Relaxed structures: Al7P2As5

In Al7P2As5, one Al atom in 14 (site 2 of 4) was replaced by Be or Zn. All runs used one cell of 28 atoms, in which the atoms and the lattice relaxed.

Al7P2As5 (I-4m2), relaxed in r2SCAN:
{"group": "I-4m2", "cell": {"a": 3.974, "c": 39.333}, "sites": [["Al", "2a", 0, 0, 0], ["Al", "4e", 0, 0, 0.1408], ["Al", "4e", 0, 0, 0.2864], ["Al", "4e", 0, 0, 0.4272], ["As", "2c", 0, 0.5, 0.25], ["As", "4f", 0, 0.5, 0.5364], ["As", "4f", 0, 0.5, 0.6772], ["P", "4f", 0, 0.5, 0.1068]]}

Be substituting for Al (site 2 of 4) in Al7P2As5 (I-4m2), 1 in 14, relaxed in r2SCAN:
28
Lattice="3.941 -3.9568 0 3.9409 3.9568 0 -1.9705 1.9784 19.5695" pbc="T T T"
Al 0 0 0.051
Al 3.941 0 0.068
As 1.962 -0.001 1.5
As 5.92 0.001 1.5
Al 1.97 -1.978 2.957
Al 1.97 1.978 2.954
P 3.942 -1.89 4.287
P 3.94 1.89 4.287
Al 0 0 5.494
Be 3.941 0 5.453
As 2.08 0 6.826
As 5.801 0 6.826
Al 1.97 -1.978 8.244
Al 1.97 1.978 8.243
As 0 1.966 9.721
As 3.941 1.99 9.721
Al 3.941 0 11.147
Al 0 0 11.169
As 1.976 0 12.609
As 1.965 3.956 12.609
Al 1.97 -1.978 14.046
Al 1.97 1.978 14.047
P -0.001 1.977 15.396
P 3.942 1.98 15.396
Al 0 0 16.742
Al 3.941 0 16.74
As 1.971 0.004 18.185
As 1.97 3.953 18.185

Be substituting for Al (site 2 of 4) in Al7P2As5 (I-4m2), 1 in 14, relaxed in PBEsol:
28
Lattice="3.9354 -3.9517 0 3.9354 3.9516 0 -1.9677 1.9758 19.5377" pbc="T T T"
Al 0 0 0.055
Al 3.935 0 0.077
As 1.957 -0.001 1.509
As 5.914 0.001 1.509
Al 1.968 -1.976 2.966
Al 1.968 1.976 2.964
P 3.936 -1.876 4.295
P 3.935 1.876 4.295
Be 3.935 0 5.442
Al 0 0 5.487
As 2.093 0 6.796
As 5.778 0 6.796
Al 1.968 -1.976 8.217
Al 1.968 1.976 8.217
As 0 1.961 9.695
As 3.935 1.99 9.695
Al 0 0 11.148
Al 3.935 0 11.119
As 1.975 0.001 12.586
As 1.96 3.951 12.586
Al 1.968 -1.976 14.024
Al 1.968 1.976 14.026
P -0.001 1.974 15.372
P 3.937 1.977 15.372
Al 0 0 16.714
Al 3.935 0 16.711
As 1.969 0.006 18.159
As 1.967 3.946 18.159

Zn substituting for Al (site 2 of 4) in Al7P2As5 (I-4m2), 1 in 14, relaxed in r2SCAN:
28
Lattice="3.9477 -3.9805 0 3.9478 3.9805 0 -1.9739 1.9902 19.7468" pbc="T T T"
Al 0 0 0.013
Al 3.948 0 -0.001
As 1.981 0 1.439
As 5.915 0 1.439
Al 1.974 -1.99 2.888
Al 1.974 1.99 2.888
P 3.948 -1.996 4.211
P 3.948 1.996 4.211
Al 0 0 5.505
Zn 3.948 0 5.483
As 1.972 0 7.007
As 5.923 0 7.007
Al 1.974 -1.99 8.417
Al 1.974 1.99 8.417
As 3.948 -1.985 9.889
As 3.948 1.985 9.889
Al 0 0 11.312
Al 3.948 0 11.322
As 1.971 0 12.764
As 1.977 3.981 12.764
Al 1.974 -1.99 14.193
Al 1.974 1.99 14.191
P 0.001 1.991 15.539
P 3.947 1.99 15.539
Al 0 0 16.876
Al 3.948 0 16.877
As 1.974 -0.003 18.315
As 1.974 3.984 18.315

Zn substituting for Al (site 2 of 4) in Al7P2As5 (I-4m2), 1 in 14, relaxed in PBEsol:
28
Lattice="3.9416 -3.9759 0 3.9415 3.9758 0 -1.9708 1.9879 19.7188" pbc="T T T"
Al 0 0 0.017
Al 3.942 0 0.002
As 1.978 0 1.446
As 5.905 0 1.446
Al 1.971 -1.988 2.893
Al 1.971 1.988 2.893
P 3.942 -1.985 4.215
P 3.942 1.985 4.215
Al 0 0 5.498
Zn 3.942 0 5.474
As 1.982 0 6.983
As 5.901 0 6.983
Al 1.971 -1.988 8.395
Al 1.971 1.988 8.395
As 3.942 -1.983 9.869
As 3.941 1.983 9.869
Al 0 0 11.292
Al 3.942 0 11.302
As 1.968 0 12.746
As 1.974 3.976 12.746
Al 1.971 -1.988 14.175
Al 1.971 1.988 14.174
P 0.001 1.989 15.518
P 3.941 1.987 15.518
Al 0 0 16.85
Al 3.942 0 16.851
As 1.97 -0.004 18.291
As 1.971 3.98 18.291
